Relaxed structures: RhTaO4

One point defect at a time was put into RhTaO4: O vacancy (next to 1 Rh and 2 Ta); Cu interstitial. The perfect cell has 48 atoms. Its lattice was held, and the atoms relaxed.

RhTaO4 (P2/c), relaxed in r2SCAN:
{"group": "P2/c", "cell": {"a": 4.542, "b": 5.688, "c": 5.122, "beta": 90.29}, "sites": [["O", "4g", 0.2339, 0.1166, 0.4145], ["O", "4g", 0.2741, 0.3896, 0.9244], ["Rh", "2e", 0, 0.1445, 0.75], ["Ta", "2f", 0.5, 0.3347, 0.25]]}

RhTaO4 (P2/c), relaxed in r2SCAN+D3(BJ)-ATM:
{"group": "P2/c", "cell": {"a": 4.531, "b": 5.683, "c": 5.115, "beta": 90.36}, "sites": [["O", "4g", 0.2342, 0.1164, 0.4149], ["O", "4g", 0.2734, 0.3899, 0.9242], ["Rh", "2e", 0, 0.1446, 0.75], ["Ta", "2f", 0.5, 0.3346, 0.25]]}

A neutral O vacancy (next to 1 Rh and 2 Ta) in RhTaO4 (P2/c), 48-atom cell, relaxed in r2SCAN:
47
Lattice="4.5081 5.6878 5.1292 -4.5081 5.6878 -5.1292 -4.5767 -5.6878 5.115" pbc="T T T"
Rh -4.537 4.853 -3.854
O -3.29 3.473 -2.951
O -3.46 6.326 -3.031
Ta -2.29 3.798 -1.277
O -3.286 2.216 -0.381
O -3.439 5.066 -0.436
O -1.387 9.067 0.316
O -5.584 0.651 0.449
O -1.073 0.662 0.423
O -5.801 3.47 0.374
O -1.242 3.471 0.387
O -1.085 6.394 0.42
Ta -6.844 1.866 1.243
Rh -4.538 4.881 1.243
Rh -4.54 -0.841 1.296
Ta -2.255 1.913 1.3
Rh -0.034 4.879 1.274
Ta -2.217 7.591 1.422
O -3.48 0.663 2.129
O 1.203 3.472 2.14
O -3.485 6.32 2.114
O 1.059 6.338 2.13
O -3.351 -2.305 2.158
O -3.324 3.478 2.168
O -1.152 -0.832 2.906
O -1.244 2.258 2.943
O -5.622 -0.662 3
O -5.854 2.218 2.956
O -1.078 5.027 3.006
O -1.23 7.838 2.983
Ta 2.268 3.828 3.737
Rh -4.581 0.845 3.834
Ta -2.307 3.781 3.84
Ta -2.314 -1.847 3.874
Rh 0.125 0.988 3.893
Rh 0.011 6.472 3.869
O -3.327 -3.493 4.715
O -3.521 -0.613 4.689
O -3.341 2.237 4.732
O 1.03 4.944 4.701
O -3.516 5.039 4.671
O -1.287 3.488 5.517
O -1.03 0.746 5.58
Ta -2.3 1.907 6.405
O -1.124 -0.635 8.094
O -1.309 2.22 8.075
Rh -0.061 0.836 8.958

A neutral O vacancy (next to 1 Rh and 2 Ta) in RhTaO4 (P2/c), 48-atom cell, relaxed in PBEsol:
47
Lattice="4.4467 5.685 5.1142 -4.4467 5.685 -5.1142 -4.5334 -5.685 5.1168" pbc="T T T"
Rh -4.48 4.855 -3.846
O -3.257 3.474 -2.955
O -3.427 6.328 -3.001
Ta -2.262 3.789 -1.272
O -3.259 2.214 -0.383
O -3.408 5.071 -0.43
O -1.348 9.072 0.328
O -1.056 0.664 0.412
O -5.725 3.468 0.397
O -1.22 3.476 0.398
O -1.067 6.397 0.409
O -5.516 0.648 0.454
Rh -4.489 4.883 1.248
Rh -4.488 -0.836 1.305
Ta -6.769 1.873 1.256
Ta -2.229 1.918 1.303
Rh -0.037 4.885 1.272
Ta -2.193 7.596 1.426
O -3.334 -2.306 2.147
O -3.448 0.663 2.143
O 1.171 3.474 2.125
O -3.452 6.312 2.127
O 1.037 6.336 2.136
O -3.297 3.48 2.161
O -1.144 -0.843 2.889
O -5.557 -0.661 2.998
O -5.781 2.214 2.975
O -1.218 2.249 2.954
O -1.064 5.024 2.996
O -1.21 7.83 2.997
Ta 2.235 3.82 3.73
Rh -4.535 0.839 3.836
Ta -2.288 3.774 3.842
Ta -2.299 -1.858 3.876
Rh 0.103 0.969 3.876
Rh 0.004 6.462 3.868
O -3.309 -3.494 4.704
O -3.495 -0.611 4.699
O -3.321 2.232 4.72
O 1.008 4.943 4.709
O -3.489 5.038 4.682
O -1.269 3.487 5.521
O -1.013 0.754 5.559
Ta -2.288 1.912 6.401
O -1.119 -0.634 8.073
O -1.3 2.216 8.076
Rh -0.077 0.83 8.944

A neutral O vacancy (next to 1 Rh and 2 Ta) in RhTaO4 (P2/c), 48-atom cell, relaxed in r2SCAN+D3(BJ)-ATM:
47
Lattice="4.4935 5.683 5.1189 -4.4935 5.683 -5.1189 -4.5682 -5.683 5.1103" pbc="T T T"
Rh -4.523 4.849 -3.846
O -3.447 6.319 -3.022
O -3.284 3.468 -2.945
Ta -2.283 3.794 -1.274
O -3.28 2.216 -0.378
O -3.428 5.062 -0.43
O -1.377 9.062 0.319
O -5.572 0.649 0.449
O -1.072 0.66 0.421
O -5.784 3.465 0.377
O -1.236 3.466 0.388
O -1.084 6.388 0.418
Ta -6.827 1.864 1.244
Rh -4.528 4.875 1.245
Rh -4.53 -0.841 1.297
Ta -2.249 1.911 1.301
Rh -0.035 4.875 1.272
Ta -2.216 7.584 1.416
O -3.471 0.661 2.129
O 1.195 3.467 2.134
O -3.477 6.313 2.116
O 1.055 6.332 2.127
O -3.347 -2.303 2.155
O -3.32 3.472 2.166
O -1.149 -0.826 2.904
O -1.238 2.257 2.942
O -5.61 -0.661 2.998
O -5.838 2.217 2.955
O -1.079 5.024 2.999
O -1.228 7.834 2.978
Ta 2.258 3.822 3.733
Rh -4.571 0.844 3.83
Ta -2.304 3.779 3.836
Ta -2.31 -1.845 3.868
Rh 0.128 0.991 3.891
Rh 0.007 6.467 3.863
O -3.325 -3.488 4.708
O -3.512 -0.612 4.686
O -3.338 2.237 4.726
O 1.024 4.941 4.695
O -3.509 5.035 4.668
O -1.285 3.483 5.51
O -1.03 0.746 5.572
Ta -2.3 1.905 6.397
O -1.129 -0.635 8.081
O -1.309 2.22 8.065
Rh -0.067 0.835 8.945

A neutral Cu interstitial in RhTaO4 (P2/c), 48-atom cell, relaxed in r2SCAN:
{"group": "C2", "cell": {"a": 13.658, "b": 11.376, "c": 9.085, "beta": 131.4}, "sites": [["Cu", "2b", 0, 0.5794, 0.5], ["O", "4c", 0.0803, 0.183, 0.7126], ["O", "4c", 0.0806, 0.6905, 0.7248], ["O", "4c", 0.0833, 0.1816, 0.2162], ["O", "4c", 0.0855, 0.9298, 0.1995], ["O", "4c", 0.0861, 0.4265, 0.1969], ["O", "4c", 0.0866, 0.6839, 0.2131], ["O", "4c", 0.0878, 0.4303, 0.7046], ["O", "4c", 0.088, 0.9309, 0.702], ["O", "4c", 0.1622, 0.3207, 0.5501], ["O", "4c", 0.1627, 0.3186, 0.0491], ["O", "4c", 0.163, 0.8213, 0.0496], ["O", "4c", 0.1636, 0.8173, 0.55], ["O", "4c", 0.1663, 0.0645, 0.5347], ["O", "4c", 0.1698, 0.5683, 0.0431], ["O", "4c", 0.17, 0.5626, 0.5304], ["O", "4c", 0.1702, 0.0671, 0.0375], ["Rh", "4c", 0.0004, 0.552, 0.2342], ["Rh", "4c", 0.0006, 0.0525, 0.7507], ["Rh", "4c", 0.2484, 0.1962, 0.5014], ["Rh", "4c", 0.2491, 0.1978, 0.9962], ["Ta", "2a", 0, 0.2878, 0], ["Ta", "2a", 0, 0.7925, 0], ["Ta", "2b", 0, 0.2903, 0.5], ["Ta", "2b", 0, 0.8017, 0.5], ["Ta", "4c", 0.2457, 0.9547, 0.2456], ["Ta", "4c", 0.2489, 0.4551, 0.2503]]}

A neutral Cu interstitial in RhTaO4 (P2/c), 48-atom cell, relaxed in PBEsol:
{"group": "C2", "cell": {"a": 13.554, "b": 11.37, "c": 8.98, "beta": 130.99}, "sites": [["Cu", "2b", 0, 0.5802, 0.5], ["O", "4c", 0.0811, 0.6904, 0.727], ["O", "4c", 0.0812, 0.183, 0.7138], ["O", "4c", 0.0844, 0.1814, 0.2185], ["O", "4c", 0.0846, 0.9306, 0.1998], ["O", "4c", 0.085, 0.426, 0.1967], ["O", "4c", 0.0869, 0.4305, 0.706], ["O", "4c", 0.0872, 0.9307, 0.7029], ["O", "4c", 0.0879, 0.6843, 0.2144], ["O", "4c", 0.163, 0.321, 0.5494], ["O", "4c", 0.1638, 0.3179, 0.0487], ["O", "4c", 0.1644, 0.8215, 0.0498], ["O", "4c", 0.1645, 0.8161, 0.5495], ["O", "4c", 0.165, 0.0643, 0.5334], ["O", "4c", 0.1691, 0.5683, 0.0426], ["O", "4c", 0.1695, 0.0674, 0.0357], ["O", "4c", 0.1695, 0.5627, 0.5277], ["Rh", "4c", 0.0006, 0.5526, 0.2333], ["Rh", "4c", 0.0008, 0.053, 0.7506], ["Rh", "4c", 0.2482, 0.1958, 0.5021], ["Rh", "4c", 0.2491, 0.1974, 0.9954], ["Ta", "2a", 0, 0.2878, 0], ["Ta", "2a", 0, 0.7937, 0], ["Ta", "2b", 0, 0.2914, 0.5], ["Ta", "2b", 0, 0.8021, 0.5], ["Ta", "4c", 0.2462, 0.9546, 0.2461], ["Ta", "4c", 0.2489, 0.454, 0.2504]]}

A neutral Cu interstitial in RhTaO4 (P2/c), 48-atom cell, relaxed in r2SCAN+D3(BJ)-ATM:
{"group": "C2", "cell": {"a": 13.623, "b": 11.366, "c": 9.062, "beta": 131.33}, "sites": [["Cu", "2b", 0, 0.5793, 0.5], ["O", "4c", 0.0804, 0.183, 0.7126], ["O", "4c", 0.0806, 0.6906, 0.725], ["O", "4c", 0.0835, 0.1815, 0.2163], ["O", "4c", 0.0853, 0.9297, 0.1997], ["O", "4c", 0.086, 0.4262, 0.1971], ["O", "4c", 0.0869, 0.6839, 0.2131], ["O", "4c", 0.0878, 0.4302, 0.705], ["O", "4c", 0.0879, 0.9307, 0.7022], ["O", "4c", 0.1623, 0.3209, 0.5498], ["O", "4c", 0.1628, 0.3187, 0.0488], ["O", "4c", 0.1632, 0.8215, 0.0494], ["O", "4c", 0.1637, 0.8173, 0.5498], ["O", "4c", 0.1661, 0.0645, 0.5347], ["O", "4c", 0.1697, 0.5684, 0.0433], ["O", "4c", 0.1699, 0.5626, 0.5302], ["O", "4c", 0.1701, 0.0673, 0.0375], ["Rh", "4c", 0.0004, 0.552, 0.2341], ["Rh", "4c", 0.0007, 0.0524, 0.7507], ["Rh", "4c", 0.2484, 0.1962, 0.5015], ["Rh", "4c", 0.2491, 0.1979, 0.9961], ["Ta", "2a", 0, 0.2877, 0], ["Ta", "2a", 0, 0.7925, 0], ["Ta", "2b", 0, 0.2904, 0.5], ["Ta", "2b", 0, 0.8016, 0.5], ["Ta", "4c", 0.2457, 0.9548, 0.2456], ["Ta", "4c", 0.2489, 0.4551, 0.2503]]}
